Crystal record: Dy5V3C (Cmcm)

The starting structure is that of Er5Si3C (P63/mcm), with Er replaced by Dy, and Si replaced by V.

VASP relaxed the atoms and the lattice in PBE, with PBE PAW potentials (C, V_pv, Dy_3), a 520 eV cutoff, Gaussian smearing of 0.1 eV and 4×4×4 k-points along the computed cell's own vectors. The spins are collinear and spin–orbit coupling is left out, so no moment has an orbital part. An atom's moment is the part within a sphere round it, so the atoms' moments needn't add up to the cell's. In a test, such moments on V to Ni lay typically 0.2 to 0.4 μB from measured ordered moments. In a test, a search of spin orders like the one below ended with antiparallel spins for three in four known antiferromagnets, and with parallel ones for seven in eight ferromagnets.

Computing times, on virtual CPUs of a shared Intel Xeon server
Method | k-points | Work | Runs | Total CPU time
PBE (VASP) | 4×4×4 | 1 cell of 18 atoms, relaxed | 7 | 5.7 h
A total includes any relaxation, mostly from another method's geometry, and further runs for band edges, spin states, other properties or references, whose cells and meshes can differ.

A machine-learned potential finds that the relaxed structure, once disturbed, distorts and gains about 134 meV per atom or more. The relaxed crystal lies within 0.1 Å of the higher symmetry P63/mcm. In a test of crystals so near a higher symmetry, about one in twenty had stopped over 1 meV per atom short of its minimum. The 4f electrons of Dy are frozen in the core, as in Dy³⁺, so no computed moment includes theirs. By Hund's rules the free ion has 10 μB, from spin and orbit together, and a crystal's field can lower that. The PBE formation energy is against the pure elements, each relaxed by the same method, and has no fitted corrections. In a test on known compounds, such values lay typically 0.05 eV per atom from measured enthalpies, and over 0.18 in one case of ten.

The crystal is orthorhombic (Cmcm). Its 18-atom cell in fractional coordinates:
a, b, c = 8.809, 8.774, 6.353 Å; α, β, γ = 90°, 90°, 119.87°
C 0 0 0
C 0 0 0.5
V 0.4366 0.439 0.75
V 0.5634 0.0024 0.75
V 0 0.5599 0.75
V 0.5634 0.561 0.25
V 0.4366 0.9976 0.25
V 0 0.4401 0.25
Dy 0.6627 0.3314 0
Dy 0.3373 0.6686 0
Dy 0.3373 0.6686 0.5
Dy 0.6627 0.3314 0.5
Dy 0.7835 0.7852 0.75
Dy 0.2165 0.0017 0.75
Dy 0 0.2153 0.75
Dy 0.2165 0.2148 0.25
Dy 0.7835 0.9983 0.25
Dy 0 0.7847 0.25

Spin moments in μB, without the 4f electrons of Dy, in the same order of atoms:
PBE: 0.00 0.00 2.54 2.54 −2.67 −2.54 −2.54 2.68 0.00 0.00 0.00 0.00 −0.02 −0.02 0.05 0.02 0.02 −0.05

Property | Method and value
Net spin moment of the 18-atom cell, without the 4f electrons of Dy | PBE gives 0.00 μB
Formation energy | PBE gives 0.312 eV/atom
Volume | PBE gives 23.65 Å³ per atom

In PBE the state given has antiparallel spins that cancel, and no gap or one of under 0.1 eV. Its spins started with sizes of 2.5 μB on V. The crystal was first relaxed from a start with parallel spins, and two other patterns of signs were then tried at that geometry. The lower lay 128 meV per atom of V below the first state, so it was relaxed in its turn and is the one given. The first had parallel spins, with a net moment of 18.71 μB for this cell. An order that wasn't tried may lie lower. The relaxation kept the symmetry of the atoms and their starting spins. Any distortions of under 0.02 Å were then averaged out. The crystal started in the space group P63/mcm and ended in Cmcm. That change may belong to this one state at 0 K, and need not be seen in a sample.

As the formation energy is positive, the crystal is unstable against its elements in this method.